Relaxed structures: TaS2

The crystal structure of TaS2 was changed from P42/mnm to trigonal prismatic (2H) or pyrite. The composition was held, and the atoms and the lattice relaxed within each structure's symmetry.

TaS2 (P42/mnm), relaxed in r2SCAN+D3(BJ) (our DFT code):
{"group": "P4_2/mnm", "cell": {"a": 5.976, "c": 3.343}, "sites": [["S", "4f", 0.2056, 0.7944, 0.5], ["Ta", "2a", 0, 0, 0]]}

TaS2 (P42/mnm), relaxed in rVV10 (our DFT code):
{"group": "P4_2/mnm", "cell": {"a": 6.05, "c": 3.399}, "sites": [["S", "4f", 0.2054, 0.7946, 0.5], ["Ta", "2a", 0, 0, 0]]}

TaS2 (P42/mnm), relaxed in HSE06+D3(BJ) (our DFT code):
{"group": "P4_2/mnm", "cell": {"a": 5.944, "c": 3.286}, "sites": [["S", "4f", 0.2068, 0.7932, 0.5], ["Ta", "2a", 0, 0, 0]]}

TaS2 (P42/mnm), relaxed in LDA (SIESTA):
{"group": "P4_2/mnm", "cell": {"a": 5.915, "c": 3.272}, "sites": [["S", "4f", 0.2075, 0.7925, 0.5], ["Ta", "2a", 0, 0, 0]]}

TaS2 (P63/mmc), relaxed in rVV10 (our DFT code):
{"group": "P6_3/mmc", "cell": {"a": 3.362, "c": 12.352}, "sites": [["S", "4f", "1/3", "2/3", 0.6225], ["Ta", "2c", "1/3", "2/3", 0.25]]}

TaS2 (P63/mmc), relaxed in HSE06+D3(BJ) (our DFT code):
{"group": "P6_3/mmc", "cell": {"a": 3.277, "c": 11.839}, "sites": [["S", "4f", "1/3", "2/3", 0.6189], ["Ta", "2c", "1/3", "2/3", 0.25]]}

TaS2 (Pa-3), unstable to distortion according to a learned potential, relaxed in rVV10 (our DFT code):
{"group": "Pa-3", "cell": {"a": 6.125}, "sites": [["S", "8c", 0.1465, 0.6465, 0.8535], ["Ta", "4a", 0, 0, 0]]}

TaS2 (Pa-3), unstable to distortion according to a learned potential, relaxed in HSE06+D3(BJ) (our DFT code):
{"group": "Pa-3", "cell": {"a": 5.974}, "sites": [["S", "8c", 0.1458, 0.6458, 0.8542], ["Ta", "4a", 0, 0, 0]]}

TaS2 (Pa-3), unstable to distortion according to a learned potential, relaxed in LDA (SIESTA):
{"group": "Pa-3", "cell": {"a": 5.949}, "sites": [["S", "8c", 0.1432, 0.6432, 0.8568], ["Ta", "4a", 0, 0, 0]]}
